Cubic Hf2RuPd from first principles

Hf2RuPd was modelled from Sc2RuPd (Fm-3m) by replacing Sc by Hf.

How was it computed?
Structure relaxed by r2SCAN in our DFT code. Relaxed separately: PBEsol (our DFT code).

Computing times, on virtual CPUs of a shared AMD EPYC server
Method | k-points | One run
r2SCAN (our DFT code) | 10×10×10 | 28 s on 1 CPU
PBEsol (our DFT code) | 10×10×10 | 18 s on 1 CPU
TM (VASP) | 10×10×10 | not given
r2SCAN+SOC (our DFT code) | 10×10×10 | 62 s on 2 CPUs
HSE06 (our DFT code) | 8×8×8 | 32 s on 4 CPUs
HSE12 (our DFT code) | 8×8×8 | 30 s on 4 CPUs
RPA@r2SCAN (VASP) | n/a | not given
One run is the wall time to compute the 4-atom cell from scratch, at fixed geometry with those k-points, plus any analysis of its bands, orbitals and charges, which differs between methods. The RPA's time for a cell covers about twenty starts of its program, on the primitive cell and several k-meshes, which count as one run.

The plasma energy is the unscreened one, from the bands' slopes on the Fermi surface, which was sampled on a fine grid of its own, and not on the k-mesh. It is not the plasmon's energy, which is shifted by transitions between bands. Among metals that have been measured, Drude fits to optical data mostly come within 10% of such values for simple and noble metals. They are up to about 40% lower for transition metals and their compounds, and lower still for strongly correlated ones. Spin-orbit coupling can matter with Hf: in tests on metals with 5d elements, it lowered the plasma energy by 5% typically and 17% at most. The resistivity is only the part that phonons cause in a perfect, ordered crystal, by the Boltzmann equation with harmonic phonons and no thermal expansion. ABINIT's is scaled to our DFT code's PBEsol plasma energy. In tests, half of 74 compounds measured 1.1 to 2 times r2SCAN's value, or 1.2 to 2.1 times PBEsol's, in part from their defects. A quarter measured more, carbides often several times as much, and a few about a third less than was computed. Spin-orbit coupling is left out, and can matter with Hf: in tests with Ta, W, Re, Ir and Pt, leaving it out put the resistivity 4 to 36% low.

Where are the atoms?
{"space_group": "Fm-3m (No. 225)", "abc_angstrom": [6.54, 6.54, 6.54], "angles": [90, 90, 90], "sites": [["Hf", "8c", 0.25, 0.25, 0.25], ["Ru", "4a", 0, 0, 0], ["Pd", "4b", 0, 0, 0.5]]}

What does the calculation predict?
Property | Method and value
Formation energy (eV/atom) | r2SCAN gives −0.689, PBEsol gives −0.648
Volume per atom (Å³) | r2SCAN gives 17.48, PBEsol gives 17.12
Resistivity from phonons at 300 K (mean over directions), in μΩ cm | r2SCAN gives 24.9, PBEsol gives 23.4
Drude plasma energy (mean over directions), in eV | r2SCAN gives 5.54, PBEsol gives 5.73

It has no band gap in r2SCAN. It has none in HSE06 or HSE12 either. In ABINIT, PBEsol gives a resistivity from phonons at 300 K (mean over directions) of 21.3 μΩ cm (while in our DFT code it gives 23.4 μΩ cm).

What is known of its stability?
At 0 K, r2SCAN finds no imaginary vibration in a supercell of 256 atoms. The RPA's numerical error is about 5 meV per atom in a crystal with a clear gap and 15 in one without, or at times three times that, so it doesn't resolve smaller differences. In RPA@r2SCAN (VASP), at the r2SCAN geometry, this crystal's formation energy from the elements is −0.654 eV/atom.